Relaxed structures: NbWCrN3

One point defect at a time was put into NbWCrN3: Cr vacancy; Cr-on-Nb antisite; W vacancy. The perfect cell has 24 atoms. Its lattice was held, and the atoms relaxed.

NbWCrN3 (Cm), spin-polarized, relaxed in PBEsol:
{"group": "Cm", "cell": {"a": 5.016, "b": 2.862, "c": 8.344, "beta": 93.93}, "sites": [["Cr", "2a", 0.0655, 0, 0.1589], ["N", "2a", 0.1186, 0.5, 0.3422], ["N", "2a", 0.1528, 0.5, 0.658], ["N", "2a", 0.1918, 0.5, 0.007], ["Nb", "2a", 0.0055, 0, 0.8396], ["W", "2a", 0.4658, 0.5, 0.4943]]}

A neutral Cr vacancy in NbWCrN3 (Cm), 24-atom cell, spin-polarized, relaxed in PBEsol:
23
Lattice="5.7237 0 0 2.8619 -5.0127 -0.1715 -2.8619 -0.2876 -8.3395" pbc="T T T"
Nb 2.862 -5.192 -7.309
Nb 5.724 -5.192 -7.177
Nb 1.425 -2.707 -7.065
Nb 4.299 -2.707 -7.065
N 1.432 -4.447 -5.647
N 4.292 -4.447 -5.647
N 0 -1.957 -5.537
N 2.862 -1.934 -5.512
W 1.434 -2.856 -4.203
W 4.29 -2.856 -4.203
W 0 -0.338 -4.18
W 2.862 -0.32 -4.084
N 4.235 -4.568 -3.04
N 7.212 -4.568 -3.04
N 5.724 -2.06 -2.9
N 2.862 -2.025 -2.89
Cr 2.862 -4.628 -1.504
Cr 1.493 -2.261 -1.372
Cr 4.231 -2.261 -1.372
N 4.245 -3.947 -0.176
N 7.203 -3.947 -0.176
N 2.862 -1.579 -0.072
N 5.724 -1.526 -0.138

A neutral Cr-on-Nb antisite in NbWCrN3 (Cm), 24-atom cell, spin-polarized, relaxed in PBEsol:
24
Lattice="5.7237 0 0 2.8619 -5.0127 -0.1715 -2.8619 -0.2876 -8.3395" pbc="T T T"
Nb 2.862 -5.22 -7.168
Cr 5.724 -5.187 -7.225
Nb 1.437 -2.72 -7.082
Nb 4.287 -2.72 -7.082
N 1.425 -4.443 -5.658
N 4.299 -4.443 -5.658
N 0 -1.931 -5.557
N 2.862 -1.944 -5.553
W 1.436 -2.832 -4.222
W 4.288 -2.832 -4.222
W 2.862 -0.32 -4.173
W 0 -0.308 -4.134
N 4.3 -4.525 -3.015
N 7.148 -4.525 -3.015
N 2.862 -2.015 -2.929
N 5.724 -2.014 -2.923
Cr 5.724 -4.735 -1.491
Cr 2.862 -4.739 -1.432
Cr 1.425 -2.194 -1.394
Cr 4.299 -2.194 -1.394
N 4.265 -4.074 -0.145
N 7.182 -4.074 -0.145
N 2.862 -1.543 -0.101
N 5.724 -1.521 -0.078

A neutral W vacancy in NbWCrN3 (Cm), 24-atom cell, spin-polarized, relaxed in PBEsol:
23
Lattice="5.7237 0 0 2.8619 -5.0127 -0.1715 -2.8619 -0.2876 -8.3395" pbc="T T T"
Nb 2.862 -5.177 -7.192
Nb 1.444 -2.716 -7.091
Nb 4.28 -2.716 -7.091
Nb 5.724 -5.199 -7.013
N 1.486 -4.355 -5.661
N 4.238 -4.355 -5.661
N 2.862 -1.957 -5.61
N 0 -1.857 -5.521
W 1.444 -2.709 -4.207
W 4.28 -2.709 -4.207
W 0 -0.18 -4.089
N 5.724 -1.903 -2.911
N 1.495 -4.278 -2.783
N 4.228 -4.278 -2.783
N 2.862 -1.829 -2.829
Cr 2.862 -0.218 -1.68
Cr 1.463 -2.558 -1.5
Cr 4.261 -2.558 -1.5
Cr 2.862 -4.852 -1.426
N 2.862 -1.624 -0.259
N 5.724 -1.575 -0.198
N 4.236 -4.062 -0.141
N 7.212 -4.062 -0.141
